Relaxed structures: Co

Biaxial strain was applied to pure Co in the (0001) plane. Positive strain is tensile. The atoms and the rest of the lattice relaxed, so that the only stress is the imposed one.

Co (P63/mmc), spin-polarized, relaxed in AM05 (VASP):
{"group": "P6_3/mmc", "cell": {"a": 2.449, "c": 3.955}, "sites": [["Co", "2c", "1/3", "2/3", 0.25]]}

Co (P63/mmc), -0.8% biaxial strain in the (0001) plane, spin-polarized, relaxed in PBE (our DFT code):
{"group": "P6_3/mmc", "cell": {"a": 2.471, "c": 4.049}, "sites": [["Co", "2c", "1/3", "2/3", 0.25]]}

Co (P63/mmc), -0.8% biaxial strain in the (0001) plane, spin-polarized, relaxed in r2SCAN (our DFT code):
{"group": "P6_3/mmc", "cell": {"a": 2.453, "c": 4.037}, "sites": [["Co", "2c", "1/3", "2/3", 0.25]]}

Co (P63/mmc), +0.8% biaxial strain in the (0001) plane, spin-polarized, relaxed in PBE (our DFT code):
{"group": "P6_3/mmc", "cell": {"a": 2.511, "c": 4.014}, "sites": [["Co", "2c", "1/3", "2/3", 0.25]]}

Co (P63/mmc), +0.8% biaxial strain in the (0001) plane, spin-polarized, relaxed in r2SCAN (our DFT code):
{"group": "P6_3/mmc", "cell": {"a": 2.492, "c": 3.997}, "sites": [["Co", "2c", "1/3", "2/3", 0.25]]}

Co (P63/mmc), +1.6% biaxial strain in the (0001) plane, spin-polarized, relaxed in PBE (our DFT code):
{"group": "P6_3/mmc", "cell": {"a": 2.531, "c": 3.997}, "sites": [["Co", "2c", "1/3", "2/3", 0.25]]}

Co (P63/mmc), +1.6% biaxial strain in the (0001) plane, spin-polarized, relaxed in AM05 (VASP):
{"group": "P6_3/mmc", "cell": {"a": 2.488, "c": 3.921}, "sites": [["Co", "2c", "1/3", "2/3", 0.25]]}

Co (P63/mmc), +1.6% biaxial strain in the (0001) plane, spin-polarized, relaxed in r2SCAN (our DFT code):
{"group": "P6_3/mmc", "cell": {"a": 2.512, "c": 3.975}, "sites": [["Co", "2c", "1/3", "2/3", 0.25]]}

Co (P63/mmc), +1.6% biaxial strain in the (0001) plane, other dimensions held, spin-polarized, relaxed in PBE (our DFT code):
{"group": "P6_3/mmc", "cell": {"a": 2.531, "c": 4.031}, "sites": [["Co", "2c", "1/3", "2/3", 0.25]]}

Co (P63/mmc), +1.6% biaxial strain in the (0001) plane, other dimensions held, spin-polarized, relaxed in r2SCAN (our DFT code):
{"group": "P6_3/mmc", "cell": {"a": 2.512, "c": 4.017}, "sites": [["Co", "2c", "1/3", "2/3", 0.25]]}
